Computed properties of Mg3Y3Pd2Au (P-62m)

The starting structure is a calculated one from the Open Quantum Materials Database.

We optimised the atoms and lattice with plane-wave r2SCAN in our DFT code, keeping the symmetry. We then ran the hybrid HSE06 (our DFT code) on the result. For comparison we relaxed it with PBEsol (our DFT code) and the machine-learned potential PET-MAD-S 1.6.

Computing times, on virtual CPUs of a shared AMD EPYC server
Method | k-points | One run
r2SCAN (our DFT code) | 5×5×8 | 60 s on 1 CPU
r2SCAN (VASP) | 5×5×8 | not given
PBEsol (our DFT code) | 5×5×8 | 43 s on 1 CPU
r2SCAN-L (VASP) | 5×5×8 | not given
mBEEF (VASP) | 5×5×8 | not given
r2SCAN+SOC (our DFT code) | 5×5×8 | 55 s on 2 CPUs
HSE06 (our DFT code) | 5×5×8 | 66 s on 6 CPUs
PET-MAD-S 1.6 | n/a | under 1 s on 1 CPU
One run is the wall time to compute the 9-atom cell from scratch, at fixed geometry with those k-points, plus any analysis of its bands, orbitals and charges, which differs between methods.

HSE06 tends to make a metal's bands too wide and its moments too large, so a GGA is often nearer to measurement. The density of states is a broadened average over interpolated bands, and can be 20% or more from the value at the Fermi level itself.

The crystal is hexagonal (P-62m). Its primitive cell in fractional coordinates:
a, b, c = 7.498, 7.498, 4.061 Å; α, β, γ = 90°, 90°, 120°
Mg 0.7519 0 0.5
Mg 0.2481 0.2481 0.5
Mg 0 0.7519 0.5
Y 0.4135 0 0
Y 0.5865 0.5865 0
Y 0 0.4135 0
Pd 0.3333 0.6667 0.5
Pd 0.6667 0.3333 0.5
Au 0 0 0

At 0 K, PBEsol finds no imaginary vibration at the zone centre.

Property | r2SCAN | HSE06 | PBEsol | PET-MAD-S 1.6
Formation energy (eV/atom) | −0.710 | n/a | −0.673 | −0.714
Volume per atom (Å³) | 21.97 | n/a | 21.38 | 22.10
Bulk modulus (GPa) | n/a | n/a | 78 | 68
Density of states at E_F (states/eV per atom) | 0.78 | 0.70 | 0.81 | n/a
Highest phonon at Γ (cm⁻¹) | n/a | n/a | 276 | 278

It has no band gap in r2SCAN. It has none in HSE06 either.